Relaxed structures: Pd6Cu2Ge

In Pd6Cu2Ge, one Ge atom in 4 was replaced by Ga, As or Bi. All runs used one cell of 36 atoms, in which the atoms and the lattice relaxed.

Pd6Cu2Ge (C2/m), relaxed in PBEsol:
{"group": "C2/m", "cell": {"a": 8.211, "b": 3.944, "c": 7.879, "beta": 102.32}, "sites": [["Cu", "4i", 0.1851, 0.5, 0.236], ["Ge", "2a", 0, 0, 0], ["Pd", "4i", 0.0089, 0, 0.3191], ["Pd", "4i", 0.153, 0.5, 0.9021], ["Pd", "4i", 0.1628, 0.5, 0.5549]]}

Pd6Cu2Ge (C2/m), relaxed in r2SCAN+D3(BJ)-ATM:
{"group": "C2/m", "cell": {"a": 8.215, "b": 3.974, "c": 7.895, "beta": 101.65}, "sites": [["Cu", "4i", 0.1856, 0.5, 0.237], ["Ge", "2a", 0, 0, 0], ["Pd", "4i", 0.0091, 0, 0.317], ["Pd", "4i", 0.1524, 0.5, 0.9038], ["Pd", "4i", 0.1629, 0.5, 0.5554]]}

Pd6Cu2Ge (C2/m), relaxed in HSE06:
{"group": "C2/m", "cell": {"a": 8.251, "b": 4.007, "c": 7.908, "beta": 101.0}, "sites": [["Cu", "4i", 0.1888, 0.5, 0.2382], ["Ge", "2a", 0, 0, 0], ["Pd", "4i", 0.0116, 0, 0.3144], ["Pd", "4i", 0.1501, 0.5, 0.9054], ["Pd", "4i", 0.1617, 0.5, 0.5557]]}

Ga substituting for Ge in Pd6Cu2Ge (C2/m), 1 in 4, relaxed in r2SCAN:
{"group": "C2/m", "cell": {"a": 15.839, "b": 7.976, "c": 8.225, "beta": 101.63}, "sites": [["Cu", "4i", 0.1188, 0, 0.6867], ["Cu", "4i", 0.1192, 0.5, 0.6854], ["Cu", "8j", 0.117, 0.2472, 0.1835], ["Ga", "2a", 0, 0, 0], ["Ge", "2b", 0, 0.5, 0], ["Ge", "4h", 0, 0.25, 0.5], ["Pd", "4i", 0.0476, 0, 0.3482], ["Pd", "4i", 0.0481, 0.5, 0.3483], ["Pd", "4i", 0.1581, 0.5, 0.01], ["Pd", "4i", 0.1601, 0, 0.0082], ["Pd", "4i", 0.2216, 0, 0.3371], ["Pd", "4i", 0.2219, 0.5, 0.3372], ["Pd", "8j", 0.0492, 0.2514, 0.8458], ["Pd", "8j", 0.1584, 0.2498, 0.5088], ["Pd", "8j", 0.223, 0.2504, 0.8369]]}

Ga substituting for Ge in Pd6Cu2Ge (C2/m), 1 in 4, relaxed in PBEsol:
{"group": "C2/m", "cell": {"a": 15.776, "b": 7.885, "c": 8.193, "beta": 102.3}, "sites": [["Cu", "4i", 0.1181, 0, 0.685], ["Cu", "4i", 0.1183, 0.5, 0.6838], ["Cu", "8j", 0.1163, 0.2475, 0.1821], ["Ga", "2a", 0, 0, 0], ["Ge", "2b", 0, 0.5, 0], ["Ge", "4h", 0, 0.2502, 0.5], ["Pd", "4i", 0.0487, 0, 0.3475], ["Pd", "4i", 0.0492, 0.5, 0.3471], ["Pd", "4i", 0.1593, 0.5, 0.0089], ["Pd", "4i", 0.1611, 0, 0.0073], ["Pd", "4i", 0.2219, 0, 0.3367], ["Pd", "4i", 0.2221, 0.5, 0.3368], ["Pd", "8j", 0.0501, 0.2513, 0.8445], ["Pd", "8j", 0.1597, 0.2498, 0.508], ["Pd", "8j", 0.2232, 0.2503, 0.8366]]}

Ga substituting for Ge in Pd6Cu2Ge (C2/m), 1 in 4, relaxed in HSE06:
{"group": "C2/m", "cell": {"a": 15.809, "b": 8.07, "c": 8.171, "beta": 100.21}, "sites": [["Cu", "4i", 0.1191, 0, 0.6883], ["Cu", "4i", 0.1196, 0.5, 0.6869], ["Cu", "8j", 0.1174, 0.2472, 0.185], ["Ga", "2a", 0, 0, 0], ["Ge", "2b", 0, 0.5, 0], ["Ge", "4h", 0, 0.25, 0.5], ["Pd", "4i", 0.047, 0, 0.3499], ["Pd", "4i", 0.0475, 0.5, 0.3496], ["Pd", "4i", 0.1565, 0.5, 0.0118], ["Pd", "4i", 0.1594, 0, 0.0097], ["Pd", "4i", 0.2214, 0, 0.3379], ["Pd", "4i", 0.2218, 0.5, 0.3378], ["Pd", "8j", 0.0486, 0.252, 0.8466], ["Pd", "8j", 0.1568, 0.2498, 0.5104], ["Pd", "8j", 0.2228, 0.2506, 0.8374]]}

As substituting for Ge in Pd6Cu2Ge (C2/m), 1 in 4, relaxed in r2SCAN:
{"group": "C2/m", "cell": {"a": 15.826, "b": 7.974, "c": 8.276, "beta": 101.85}, "sites": [["As", "2a", 0, 0, 0], ["Cu", "4i", 0.1188, 0.5, 0.6878], ["Cu", "4i", 0.1192, 0, 0.6863], ["Cu", "8j", 0.1198, 0.2523, 0.1889], ["Ge", "2b", 0, 0.5, 0], ["Ge", "4h", 0, 0.2504, 0.5], ["Pd", "4i", 0.0478, 0, 0.3502], ["Pd", "4i", 0.048, 0.5, 0.349], ["Pd", "4i", 0.158, 0, 0.0102], ["Pd", "4i", 0.1586, 0.5, 0.0098], ["Pd", "4i", 0.2222, 0, 0.3375], ["Pd", "4i", 0.2227, 0.5, 0.3382], ["Pd", "8j", 0.0474, 0.2501, 0.8474], ["Pd", "8j", 0.1584, 0.2504, 0.5103], ["Pd", "8j", 0.2223, 0.2499, 0.8378]]}

As substituting for Ge in Pd6Cu2Ge (C2/m), 1 in 4, relaxed in PBEsol:
{"group": "C2/m", "cell": {"a": 15.749, "b": 7.895, "c": 8.229, "beta": 102.4}, "sites": [["As", "2a", 0, 0, 0], ["Cu", "4i", 0.1181, 0.5, 0.6858], ["Cu", "4i", 0.1183, 0, 0.6847], ["Cu", "8j", 0.1189, 0.2521, 0.1868], ["Ge", "2b", 0, 0.5, 0], ["Ge", "4h", 0, 0.2503, 0.5], ["Pd", "4i", 0.0488, 0, 0.3486], ["Pd", "4i", 0.0489, 0.5, 0.3477], ["Pd", "4i", 0.1591, 0, 0.0091], ["Pd", "4i", 0.1597, 0.5, 0.0088], ["Pd", "4i", 0.2224, 0, 0.3371], ["Pd", "4i", 0.2229, 0.5, 0.3378], ["Pd", "8j", 0.0485, 0.25, 0.8467], ["Pd", "8j", 0.1596, 0.2504, 0.5092], ["Pd", "8j", 0.2225, 0.2499, 0.8374]]}

As substituting for Ge in Pd6Cu2Ge (C2/m), 1 in 4, relaxed in HSE06:
{"group": "C2/m", "cell": {"a": 15.809, "b": 8.007, "c": 8.285, "beta": 101.09}, "sites": [["As", "2a", 0, 0, 0], ["Cu", "4i", 0.119, 0.5, 0.6902], ["Cu", "4i", 0.1194, 0, 0.6887], ["Cu", "8j", 0.1201, 0.2522, 0.1911], ["Ge", "2b", 0, 0.5, 0], ["Ge", "4h", 0, 0.25, 0.5], ["Pd", "4i", 0.0471, 0, 0.3511], ["Pd", "4i", 0.0473, 0.5, 0.3507], ["Pd", "4i", 0.1563, 0, 0.0124], ["Pd", "4i", 0.1574, 0.5, 0.0116], ["Pd", "4i", 0.2222, 0, 0.3385], ["Pd", "4i", 0.2225, 0.5, 0.339], ["Pd", "8j", 0.0465, 0.2496, 0.8501], ["Pd", "8j", 0.1572, 0.2504, 0.5121], ["Pd", "8j", 0.222, 0.2499, 0.8387]]}

Bi substituting for Ge in Pd6Cu2Ge (C2/m), 1 in 4, relaxed in r2SCAN:
{"group": "C2/m", "cell": {"a": 15.945, "b": 8.034, "c": 8.332, "beta": 103.1}, "sites": [["Bi", "2a", 0, 0, 0], ["Cu", "4i", 0.1217, 0, 0.6856], ["Cu", "4i", 0.1225, 0.5, 0.6839], ["Cu", "8j", 0.1165, 0.2528, 0.1855], ["Ge", "2b", 0, 0.5, 0], ["Ge", "4h", 0, 0.2532, 0.5], ["Pd", "4i", 0.0469, 0, 0.3599], ["Pd", "4i", 0.0492, 0.5, 0.3541], ["Pd", "4i", 0.1569, 0.5, 0.0089], ["Pd", "4i", 0.1673, 0, 0.0046], ["Pd", "4i", 0.2188, 0, 0.3364], ["Pd", "4i", 0.2213, 0.5, 0.3381], ["Pd", "8j", 0.0521, 0.2585, 0.8292], ["Pd", "8j", 0.1594, 0.2503, 0.509], ["Pd", "8j", 0.2256, 0.2512, 0.8363]]}

Bi substituting for Ge in Pd6Cu2Ge (C2/m), 1 in 4, relaxed in PBEsol:
{"group": "C2/m", "cell": {"a": 15.868, "b": 7.953, "c": 8.287, "beta": 103.55}, "sites": [["Bi", "2a", 0, 0, 0], ["Cu", "4i", 0.1211, 0, 0.6846], ["Cu", "4i", 0.1217, 0.5, 0.6824], ["Cu", "8j", 0.1158, 0.2528, 0.184], ["Ge", "2b", 0, 0.5, 0], ["Ge", "4h", 0, 0.2538, 0.5], ["Pd", "4i", 0.0478, 0, 0.3594], ["Pd", "4i", 0.0499, 0.5, 0.3519], ["Pd", "4i", 0.1581, 0.5, 0.0079], ["Pd", "4i", 0.1676, 0, 0.0041], ["Pd", "4i", 0.219, 0, 0.336], ["Pd", "4i", 0.2216, 0.5, 0.3378], ["Pd", "8j", 0.0531, 0.2578, 0.8293], ["Pd", "8j", 0.1605, 0.2504, 0.5083], ["Pd", "8j", 0.2258, 0.2511, 0.8362]]}

Bi substituting for Ge in Pd6Cu2Ge (C2/m), 1 in 4, relaxed in r2SCAN+D3(BJ)-ATM:
{"group": "C2/m", "cell": {"a": 15.903, "b": 8.012, "c": 8.291, "beta": 102.92}, "sites": [["Bi", "2a", 0, 0, 0], ["Cu", "4i", 0.1215, 0, 0.6848], ["Cu", "4i", 0.1222, 0.5, 0.6831], ["Cu", "8j", 0.1162, 0.2526, 0.1844], ["Ge", "2b", 0, 0.5, 0], ["Ge", "4h", 0, 0.2534, 0.5], ["Pd", "4i", 0.047, 0, 0.3595], ["Pd", "4i", 0.0492, 0.5, 0.353], ["Pd", "4i", 0.1571, 0.5, 0.0084], ["Pd", "4i", 0.1673, 0, 0.0041], ["Pd", "4i", 0.2188, 0, 0.3361], ["Pd", "4i", 0.2214, 0.5, 0.3377], ["Pd", "8j", 0.0523, 0.2583, 0.8294], ["Pd", "8j", 0.1594, 0.2504, 0.5084], ["Pd", "8j", 0.2256, 0.2512, 0.8359]]}

Bi substituting for Ge in Pd6Cu2Ge (C2/m), 1 in 4, relaxed in HSE06:
{"group": "C2/m", "cell": {"a": 15.923, "b": 8.077, "c": 8.327, "beta": 102.36}, "sites": [["Bi", "2a", 0, 0, 0], ["Cu", "4i", 0.1216, 0, 0.6872], ["Cu", "4i", 0.1224, 0.5, 0.6855], ["Cu", "8j", 0.1171, 0.2516, 0.1866], ["Ge", "2b", 0, 0.5, 0], ["Ge", "4h", 0, 0.2526, 0.5], ["Pd", "4i", 0.0462, 0, 0.3593], ["Pd", "4i", 0.0483, 0.5, 0.3557], ["Pd", "4i", 0.156, 0.5, 0.0104], ["Pd", "4i", 0.1666, 0, 0.0067], ["Pd", "4i", 0.2192, 0, 0.3378], ["Pd", "4i", 0.2211, 0.5, 0.3385], ["Pd", "8j", 0.051, 0.2589, 0.8324], ["Pd", "8j", 0.1579, 0.25, 0.5102], ["Pd", "8j", 0.225, 0.2513, 0.8369]]}
